Relaxed structures: TiPtGe

In TiPtGe, one Ge atom in 8 was replaced by Sc or Rh. All runs used one cell of 24 atoms, in which the atoms and the lattice relaxed.

TiPtGe (F-43m), relaxed in r2SCAN+D3(BJ):
{"group": "F-43m", "cell": {"a": 5.92}, "sites": [["Ge", "4b", 0, 0, 0.5], ["Pt", "4d", 0.25, 0.25, 0.75], ["Ti", "4a", 0, 0, 0]]}

Sc substituting for Ge in TiPtGe (F-43m), 1 in 8, spin-polarized, relaxed in r2SCAN:
{"group": "F-43m", "cell": {"a": 11.987}, "sites": [["Ge", "4c", 0.25, 0.25, 0.25], ["Ge", "24f", 0, 0, 0.2501], ["Pt", "16e", 0.1246, 0.1246, 0.1246], ["Pt", "16e", 0.1251, 0.1251, 0.6251], ["Sc", "4d", 0.25, 0.25, 0.75], ["Ti", "4a", 0, 0, 0], ["Ti", "4b", 0, 0, 0.5], ["Ti", "24g", 0.0052, 0.25, 0.25]]}

Sc substituting for Ge in TiPtGe (F-43m), 1 in 8, spin-polarized, relaxed in PBEsol:
{"group": "F-43m", "cell": {"a": 11.927}, "sites": [["Ge", "4c", 0.25, 0.25, 0.25], ["Ge", "24f", 0, 0, 0.2499], ["Pt", "16e", 0.1246, 0.1246, 0.1246], ["Pt", "16e", 0.1252, 0.1252, 0.6252], ["Sc", "4d", 0.25, 0.25, 0.75], ["Ti", "4a", 0, 0, 0], ["Ti", "4b", 0, 0, 0.5], ["Ti", "24g", 0.0051, 0.25, 0.25]]}

Sc substituting for Ge in TiPtGe (F-43m), 1 in 8, spin-polarized, relaxed in r2SCAN+D3(BJ):
{"group": "F-43m", "cell": {"a": 11.93}, "sites": [["Ge", "4c", 0.25, 0.25, 0.25], ["Ge", "24f", 0, 0, 0.2501], ["Pt", "16e", 0.1246, 0.1246, 0.1246], ["Pt", "16e", 0.1251, 0.1251, 0.6251], ["Sc", "4d", 0.25, 0.25, 0.75], ["Ti", "4a", 0, 0, 0], ["Ti", "4b", 0, 0, 0.5], ["Ti", "24g", 0.0052, 0.25, 0.25]]}

Rh substituting for Ge in TiPtGe (F-43m), 1 in 8, spin-polarized, relaxed in r2SCAN:
{"group": "F-43m", "cell": {"a": 11.92}, "sites": [["Ge", "4c", 0.25, 0.25, 0.25], ["Ge", "24f", 0, 0, 0.2482], ["Pt", "16e", 0.1216, 0.1216, 0.6216], ["Pt", "16e", 0.1253, 0.1253, 0.1253], ["Rh", "4d", 0.25, 0.25, 0.75], ["Ti", "4a", 0, 0, 0], ["Ti", "4b", 0, 0, 0.5], ["Ti", "24g", 0.0009, 0.25, 0.75]]}

Rh substituting for Ge in TiPtGe (F-43m), 1 in 8, spin-polarized, relaxed in PBEsol (doubtful):
{"group": "F-43m", "cell": {"a": 11.861}, "sites": [["Ge", "4c", 0.25, 0.25, 0.25], ["Ge", "24f", 0, 0, 0.2482], ["Pt", "16e", 0.1215, 0.1215, 0.6215], ["Pt", "16e", 0.1253, 0.1253, 0.1253], ["Rh", "4d", 0.25, 0.25, 0.75], ["Ti", "4a", 0, 0, 0], ["Ti", "4b", 0, 0, 0.5], ["Ti", "24g", 0.0012, 0.25, 0.75]]}

Rh substituting for Ge in TiPtGe (F-43m), 1 in 8, spin-polarized, relaxed in r2SCAN+D3(BJ):
{"group": "F-43m", "cell": {"a": 11.864}, "sites": [["Ge", "4c", 0.25, 0.25, 0.25], ["Ge", "24f", 0, 0, 0.2482], ["Pt", "16e", 0.1215, 0.1215, 0.6215], ["Pt", "16e", 0.1253, 0.1253, 0.1253], ["Rh", "4d", 0.25, 0.25, 0.75], ["Ti", "4a", 0, 0, 0], ["Ti", "4b", 0, 0, 0.5], ["Ti", "24g", 0.0009, 0.25, 0.75]]}
